Relaxed structures: Ba2CaAu

Films of Ba2CaAu with (11-20) faces were cut to different thicknesses. Each has the bulk's composition, and bare surfaces. Indices refer to the conventional cell of the ordered crystal (R3m). The in-plane lattice was held at the bulk's, and all atoms relaxed.

Ba2CaAu (R3m), relaxed in PBEsol:
{"group": "R3m", "cell": {"a": 4.432, "c": 31.423}, "sites": [["Au", "3a", 0, 0, 0.7268], ["Ba", "3a", 0, 0, 0.0001], ["Ba", "3a", 0, 0, 0.2119], ["Ca", "3a", 0, 0, 0.4391]]}

The (11-20) surface of Ba2CaAu (R3m), 6.7 Å film, relaxed in r2SCAN:
12
Lattice="11.1807 0.0543 0 -1.8567 7.589 0 0 0 17.4334" pbc="T T F"
Ba 10.101 3.66 6.417
Au 7.77 5.865 6.408
Ba 3.881 2.723 6.458
Ca 7.422 0.157 6.824
Au 8.604 2.04 8.717
Ca 6.772 4.386 8.717
Ba 2.247 6.16 8.717
Ba 9.277 7.59 8.717
Ca 7.422 0.157 10.609
Ba 3.881 2.723 10.975
Ba 10.101 3.66 11.017
Au 7.77 5.865 11.025

The (11-20) surface of Ba2CaAu (R3m), 6.7 Å film, relaxed in PBEsol:
12
Lattice="10.7824 0.0036 0 -1.8242 7.4565 0 0 0 17.4334" pbc="T T F"
Au 7.547 5.777 6.405
Ba 9.731 3.514 6.468
Ba 3.746 2.638 6.559
Ca 7.111 0.068 6.823
Ba 10.767 0.003 8.717
Au 8.191 1.957 8.717
Ca 6.518 4.383 8.717
Ba 2.095 5.981 8.717
Ca 7.111 0.068 10.611
Ba 3.746 2.638 10.874
Ba 9.731 3.514 10.965
Au 7.547 5.777 11.028

The (11-20) surface of Ba2CaAu (R3m), 8.9 Å film, relaxed in r2SCAN:
16
Lattice="11.1807 0.0543 0 -1.8567 7.589 0 0 0 19.65" pbc="T T F"
Ba 4.673 3.814 5.642
Ba 9.79 3.683 6.127
Au 7.184 5.661 6.433
Ca 7.091 0.281 7.072
Ba 9.216 7.415 8.482
Au 8.791 2.082 8.642
Ca 6.736 4.184 8.88
Ba 2.734 5.399 9.628
Ba 3.662 1.604 10.022
Ca 7.664 0.39 10.77
Au 7.863 5.876 11.008
Ba 10.144 3.621 11.168
Ca 6.163 4.076 12.578
Au 8.113 1.867 13.217
Ba 8.861 7.478 13.523
Ba 3.744 7.609 14.008

The (11-20) surface of Ba2CaAu (R3m), 8.9 Å film, relaxed in PBEsol:
16
Lattice="10.7824 0.0036 0 -1.8242 7.4565 0 0 0 19.65" pbc="T T F"
Ba 4.382 3.674 5.785
Ba 9.446 3.567 6.142
Au 6.884 5.501 6.464
Ca 6.82 0.262 7.1
Ba 8.914 7.221 8.441
Au 8.55 2.022 8.656
Ca 6.495 4.073 8.91
Ba 2.577 5.349 9.56
Ba 3.49 1.621 10.09
Ca 7.407 0.345 10.74
Au 7.638 5.75 10.994
Ba 9.826 3.492 11.209
Ca 5.908 3.991 12.55
Au 7.796 1.772 13.186
Ba 8.534 7.295 13.508
Ba 3.47 7.402 13.865
